Relaxed structures: AgCu2Al

One point defect at a time was put into AgCu2Al: Al vacancy; Ag vacancy. The perfect cell has 32 atoms. Its lattice was held, and the atoms relaxed.

A neutral Al vacancy in AgCu2Al (P4mm), 32-atom cell, relaxed in r2SCAN:
{"group": "I4mm", "cell": {"a": 8.539, "c": 11.982}, "sites": [["Ag", "8d", 0, 0.2463, 0.7517], ["Ag", "8d", 0, 0.2555, 0.256], ["Al", "2a", 0, 0, 0.1177], ["Al", "4b", 0, 0.5, 0.109], ["Al", "8c", 0.2497, 0.2497, 0.1127], ["Cu", "2a", 0, 0, 0.3829], ["Cu", "2a", 0, 0, 0.8905], ["Cu", "4b", 0, 0.5, 0.397], ["Cu", "8c", 0.249, 0.249, 0.3927], ["Cu", "8d", 0, 0.2358, 0.5027], ["Cu", "8d", 0, 0.2446, 0.9981]]}

A neutral Al vacancy in AgCu2Al (P4mm), 32-atom cell, relaxed in PBEsol:
{"group": "I4mm", "cell": {"a": 8.539, "c": 11.816}, "sites": [["Ag", "8d", 0, 0.2457, 0.752], ["Ag", "8d", 0, 0.2568, 0.2555], ["Al", "2a", 0, 0, 0.1199], ["Al", "4b", 0, 0.5, 0.1098], ["Al", "8c", 0.2491, 0.2491, 0.6139], ["Cu", "2a", 0, 0, 0.3793], ["Cu", "2a", 0, 0, 0.8907], ["Cu", "4b", 0, 0.5, 0.3968], ["Cu", "8c", 0.2492, 0.2492, 0.392], ["Cu", "8d", 0, 0.2339, 0.5018], ["Cu", "8d", 0, 0.2445, 0.9986]]}

A neutral Ag vacancy in AgCu2Al (P4mm), 32-atom cell, relaxed in r2SCAN:
{"group": "I4mm", "cell": {"a": 8.539, "c": 11.982}, "sites": [["Ag", "2a", 0, 0, 0.2534], ["Ag", "4b", 0, 0.5, 0.2571], ["Ag", "8c", 0.25, 0.25, 0.2546], ["Al", "8d", 0, 0.2451, 0.617], ["Al", "8d", 0, 0.2518, 0.1111], ["Cu", "2a", 0, 0, 0.0032], ["Cu", "2a", 0, 0, 0.501], ["Cu", "4b", 0, 0.5, 0.4981], ["Cu", "8c", 0.2499, 0.2499, 0.9983], ["Cu", "8d", 0, 0.2404, 0.8884], ["Cu", "8d", 0, 0.2483, 0.3927]]}

A neutral Ag vacancy in AgCu2Al (P4mm), 32-atom cell, relaxed in PBEsol:
{"group": "I4mm", "cell": {"a": 8.539, "c": 11.816}, "sites": [["Ag", "2a", 0, 0, 0.2533], ["Ag", "4b", 0, 0.5, 0.2574], ["Ag", "8c", 0.2486, 0.2486, 0.2546], ["Al", "8d", 0, 0.2441, 0.6191], ["Al", "8d", 0, 0.252, 0.1117], ["Cu", "2a", 0, 0, 0.0034], ["Cu", "2a", 0, 0, 0.5006], ["Cu", "4b", 0, 0.5, 0.4974], ["Cu", "8c", 0.2497, 0.2497, 0.9979], ["Cu", "8d", 0, 0.2385, 0.8864], ["Cu", "8d", 0, 0.2481, 0.3926]]}
